Computed properties of VSnS3Se (Ima2)

The starting structure is that of SnS2 (Fd-3m), with 1/4 of the S replaced by Se and 1/2 of the Sn replaced by V in one ordered arrangement.

PBEsol: plane-wave DFT (our DFT code), gave the structure
HSE06: hybrid DFT (VASP), at the PBEsol geometry
PET-OMat-S: machine-learned potential, relaxed for itself

Computing times, on virtual CPUs of a shared Intel Xeon server
Method | k-points | One run
PBEsol (our DFT code) | 6×6×6 | 4 min on 2 CPUs
r2SCAN (our DFT code) | 6×6×6 | 1.8 min on 4 CPUs
HSE06 (VASP) | 4×4×4 | not given
PET-OMat-S | n/a | under 1 s on 1 CPU
PBEsol+DMFT (w2dynamics) | 6×6×6 | not given
One run is the wall time to compute the 12-atom cell from scratch, at fixed geometry with those k-points, plus any analysis of its bands, orbitals and charges, which differs between methods. DMFT's k-points and times are for primitive cells, which can have fewer atoms, and one run covers its bands and all the iterations of its loop.

The formation energy's elemental references include the S8 molecule. Bulk VSnS3Se was computed with parallel spins. At its relaxed geometry under PBEsol, the lower of two antiparallel starts ends within 15 meV per magnetic atom, so the true order is left open. The k-mesh alone can make changes of about 3% in the density of states, so its trend here is hardly resolved. A review of the runs doubts the spin moment per atom from HSE06 (VASP), as the run may have ended in a false, metastable or unconverged electronic or spin state.

Method | Formation energy (eV/atom) | Spin moment per atom (μB) | Volume per atom (Å³) | Bulk modulus (GPa)
PBEsol | −0.573 | 0.15 | 21.72 | 37
HSE06 | n/a | 0.21 | n/a | n/a
PET-OMat-S | −0.529 | n/a | 23.16 | n/a

It has no band gap in PBEsol. The hybrid HSE06 in our DFT code has no result, as its electronic state failed the program's own checks. The hybrid HSE03 in our DFT code has no result, as its electronic state failed the program's own checks. Dynamical mean-field theory (PBEsol+DMFT in w2dynamics; U = 4.9 eV and J = 0.64 eV on V d; a static U of 3 eV on S p and 3 eV on Se p) describes the paramagnet at 600 K. Such results depend on U and J, and some true Mott insulators stay metals. The paramagnet is a metal whose quasiparticles are damped, so its mass enhancement is rough. It has a mass enhancement of 1.7 and unscreened d moments of up to 0.8 μB.

At 0 K, PBEsol finds no imaginary vibration at the zone centre, though PET-OMat-S finds a vibration that is very soft or unstable.

{"space_group": "Ima2 (No. 46)", "abc_angstrom": [7.753, 10.286, 6.536], "angles": [90, 90, 90], "sites": [["S", "4b", 0.25, 0.5208, 0.0207], ["S", "8c", 0.0308, 0.7492, 0.2559], ["V", "4b", 0.75, 0.247, 0.4968], ["Se", "4b", 0.25, 0.5083, 0.4665], ["Sn", "4a", 0, 0, 0.2542]]}